Relaxed structures: Hf2TaNbGe2

Films of Hf2TaNbGe2 with (100) faces were cut to different thicknesses. Each has the bulk's composition, and bare surfaces. Indices refer to the conventional cell of the ordered crystal (Immm). On the tetragonal axes of the simpler crystal in which Nb and Ta aren't told apart, (100) is of the type {100}. The in-plane lattice was held at the bulk's, and all atoms relaxed.

The (100) surface of Hf2TaNbGe2 (Immm), 3.8 Å film, relaxed in r2SCAN:
12
Lattice="14.7516 0 0 0 3.8804 0 0 0 14.9" pbc="T T F"
Nb 7.376 0 6.313
Ge 5.322 1.94 6.353
Ge 9.429 1.94 6.353
Ta 0 0 6.73
Hf 2.509 1.94 6.757
Hf 12.242 1.94 6.757
Hf 4.867 0 8.143
Hf 9.885 0 8.143
Ta 7.376 1.94 8.17
Ge 2.054 0 8.547
Ge 12.698 0 8.547
Nb 0 1.94 8.587

The (100) surface of Hf2TaNbGe2 (Immm), 3.8 Å film, relaxed in PBEsol:
12
Lattice="14.6492 0 0 0 3.8488 0 0 0 14.9" pbc="T T F"
Nb 7.325 0 6.282
Ge 5.304 1.924 6.301
Ge 9.345 1.924 6.301
Ta 0 0 6.74
Hf 2.476 1.924 6.806
Hf 12.173 1.924 6.806
Hf 4.848 0 8.094
Hf 9.801 0 8.094
Ta 7.325 1.924 8.16
Ge 2.021 0 8.599
Ge 12.628 0 8.599
Nb 0 1.924 8.618

The (100) surface of Hf2TaNbGe2 (Immm), 5.7 Å film, relaxed in r2SCAN:
18
Lattice="14.7516 0 0 0 3.8804 0 0 0 16.8" pbc="T T F"
Ge 5.374 1.94 6.446
Ge 9.377 1.94 6.446
Ta 0 0 6.529
Nb 7.376 0 6.47
Hf 2.557 1.94 6.648
Hf 12.194 1.94 6.648
Ge 1.997 0 8.4
Hf 4.749 0 8.4
Hf 10.002 0 8.4
Ge 12.754 0 8.4
Nb 0 1.94 8.4
Ta 7.376 1.94 8.4
Hf 2.557 1.94 10.152
Hf 12.194 1.94 10.152
Ta 0 0 10.271
Nb 7.376 0 10.33
Ge 5.374 1.94 10.354
Ge 9.377 1.94 10.354

The (100) surface of Hf2TaNbGe2 (Immm), 5.7 Å film, relaxed in PBEsol:
18
Lattice="14.6492 0 0 0 3.8488 0 0 0 16.8" pbc="T T F"
Ge 5.337 1.924 6.45
Ge 9.312 1.924 6.45
Ta 0 0 6.522
Nb 7.325 0 6.489
Hf 2.538 1.924 6.664
Hf 12.112 1.924 6.664
Ge 1.97 0 8.4
Hf 4.702 0 8.4
Hf 9.947 0 8.4
Ge 12.679 0 8.4
Nb 0 1.924 8.4
Ta 7.325 1.924 8.4
Hf 2.538 1.924 10.137
Hf 12.112 1.924 10.137
Ta 0 0 10.278
Nb 7.325 0 10.311
Ge 5.337 1.924 10.35
Ge 9.312 1.924 10.35

The (100) surface of Hf2TaNbGe2 (Immm), 7.6 Å film, relaxed in r2SCAN:
24
Lattice="14.7516 0 0 0 3.8804 0 0 0 18.7" pbc="T T F"
Nb 7.376 0 6.285
Ge 5.342 1.94 6.34
Ge 9.41 1.94 6.34
Ta 0 0 6.608
Hf 2.504 1.94 6.692
Hf 12.248 1.94 6.692
Ta 7.376 1.94 8.178
Hf 4.744 0 8.291
Hf 10.007 0 8.291
Ge 1.984 0 8.531
Ge 12.768 0 8.531
Nb 0 1.94 8.53
Nb 7.376 0 10.17
Ge 5.392 1.94 10.169
Ge 9.36 1.94 10.169
Hf 2.631 1.94 10.41
Hf 12.12 1.94 10.41
Ta 0 0 10.522
Hf 4.872 0 12.008
Hf 9.88 0 12.008
Ta 7.376 1.94 12.092
Ge 2.034 0 12.36
Ge 12.718 0 12.36
Nb 0 1.94 12.415

The (100) surface of Hf2TaNbGe2 (Immm), 7.6 Å film, relaxed in PBEsol:
24
Lattice="14.6492 0 0 0 3.8488 0 0 0 18.7" pbc="T T F"
Nb 7.325 0 6.286
Ge 5.31 1.924 6.331
Ge 9.339 1.924 6.331
Ta 0 0 6.648
Hf 2.486 1.924 6.731
Hf 12.164 1.924 6.731
Ta 7.325 1.924 8.182
Hf 4.707 0 8.276
Hf 9.942 0 8.276
Nb 0 1.924 8.545
Ge 1.971 0 8.561
Ge 12.678 0 8.561
Ge 5.354 1.924 10.139
Ge 9.296 1.924 10.139
Nb 7.325 0 10.155
Hf 2.617 1.924 10.424
Hf 12.032 1.924 10.424
Ta 0 0 10.518
Hf 4.839 0 11.969
Hf 9.81 0 11.969
Ta 7.325 1.924 12.052
Ge 2.014 0 12.369
Ge 12.635 0 12.369
Nb 0 1.924 12.414
